Relaxed structures: Al2O3

One point defect at a time was put into Al2O3: Al vacancy (site 2 of 3); H interstitial. The perfect cell has 40 atoms. Its lattice was held, and the atoms relaxed.

A neutral Al vacancy (site 2 of 3) in Al2O3 (R-3), 40-atom cell, spin-polarized, relaxed in LDA (VASP):
{"group": "R-3", "cell": {"a": 9.566, "c": 13.314}, "sites": [["Al", "3a", 0, 0, 0], ["Al", "6c", 0, 0, 0.3317], ["Al", "9d", 0, 0.5, 0.5], ["Al", "9e", 0, 0.5, 0], ["Al", "18f", 0.0034, 0.5001, 0.6955], ["O", "18f", 0.0047, 0.3482, 0.4127], ["O", "18f", 0.007, 0.8383, 0.4063], ["O", "18f", 0.0141, 0.8322, 0.7358], ["O", "18f", 0.0189, 0.1774, 0.9258]]}

A neutral H interstitial in Al2O3 (R-3), 40-atom cell, relaxed in LDA (VASP):
41
Lattice="0 5.5232 4.4381 -4.7832 2.7616 -4.4381 -4.7832 -2.7616 4.4381" pbc="T T T"
Al -4.752 2.778 -4.371
Al -7.136 1.41 -2.171
Al -4.783 5.444 -2.17
O -3.815 1.301 -0.96
O -6.458 2.667 -0.954
O -3.989 4.293 -0.927
Al -4.75 2.733 -0.328
Al -4.745 -0.018 0.041
Al -7.16 4.105 0.039
Al -2.365 4.126 0.037
Al -7.136 1.364 0.416
Al -2.372 1.371 0.409
Al -4.8 5.431 0.557
O -7.926 -0.164 1.026
O -3.133 -0.17 1.028
O -5.425 1.433 1.041
O -8.092 2.782 1.044
O -3.302 2.808 1.039
O -3.054 5.629 1.002
O -5.675 6.952 1.018
O -0.671 1.44 1.054
O -5.578 3.927 1.08
Al -7.138 -1.38 2.267
Al -4.751 2.708 2.263
H -8.432 4.786 2.373
O -8.718 4.219 3.217
O -3.821 -1.438 3.485
O -6.467 -0.098 3.483
O -3.969 1.501 3.485
O -6.206 2.679 3.487
O -1.414 2.693 3.52
O -4.065 4.02 3.493
O -6.351 5.663 3.477
O -1.561 5.666 3.471
Al -4.76 -0.012 4.118
Al -7.094 4.13 4.14
Al -2.345 4.152 4.076
Al -4.773 2.742 4.824
O -5.54 1.208 5.482
O -5.683 4.185 5.477
O -3.084 2.779 5.559
